MgB2O4 (I4/m)

MgB2O4 was modelled from MgB2S4 (I4/m) by replacing S by O.

The geometry is from r2SCAN (VASP, 520 eV cutoff) under symmetry constraints. Values from the hybrid HSE06 (VASP) and PBEsol (VASP) follow a separate relaxation.

Computing times, on virtual CPUs of a shared Intel Xeon server
Method | k-points | One run
r2SCAN (VASP) | 7×7×7 | not given
PBEsol (VASP) | 7×7×7 | not given
TASK (GPAW) | 7×7×7 | 3.2 min on 2 CPUs
LMBJ (VASP) | 7×7×7 | not given
B3LYP (VASP) | 4×4×4 | not given
HSE06 (VASP) | 4×4×4 | not given
RPA@r2SCAN (VASP) | n/a | not given
One run is the wall time to compute the 7-atom cell from scratch, at fixed geometry with those k-points, plus any analysis of its bands, orbitals and charges, which differs between methods. Semilocal runs correct the energies, forces and stresses of B3LYP (VASP) and HSE06 (VASP) for a coarse k-mesh, and a single run's time leaves them out. The RPA's time for a cell covers about twenty starts of its program, on the primitive cell and several k-meshes, which count as one run.

The HSE06 k-mesh is coarse, which can put its gap about 0.05 eV off.

Property | r2SCAN | HSE06 | PBEsol
Band gap (eV) | 5.58 | 6.59 | 4.91
Formation energy (eV/atom) | −2.584 | −2.516 | −2.482
Volume per atom (Å³) | 9.39 | 9.67 | 9.45
Mean static permittivity | n/a | n/a | 7.6
Bulk modulus (GPa) | 67 | n/a | 59
Harmonic-mean electron mass (m_e) | 0.621 | 0.635 | 0.602

In r2SCAN the gap is indirect; the valence edge is mainly O p; the conduction edge is mainly O s and Mg s. LMBJ in the program VASP disagrees on the band gap, giving 8.95 eV.

At 0 K, PBEsol finds no imaginary vibration at the zone centre. The RPA's numerical error is about 5 meV per atom in a crystal with a clear gap and 15 in one without, or at times three times that, so it doesn't resolve smaller differences. In RPA@r2SCAN (VASP), at the r2SCAN geometry, this crystal's formation energy from the elements is −2.618 eV/atom.

The crystal is tetragonal (I4/m). Its primitive cell in JSON:
{"lattice_angstrom": [[-2.8446, 2.8446, 2.0305], [2.8446, -2.8446, 2.0305], [2.8446, 2.8446, -2.0305]], "species": ["B", "B", "Mg", "O", "O", "O", "O"], "fractional": [[0.75, 0.25, 0.5], [0.25, 0.75, 0.5], [0.0, 0.0, 0.0], [0.0998, 0.3384, 0.4382], [0.9002, 0.6616, 0.5618], [0.6616, 0.0998, 0.7613], [0.3384, 0.9002, 0.2387]]}

Mg has 4 O at 2.01 Å; B has 4 O at 1.48 Å.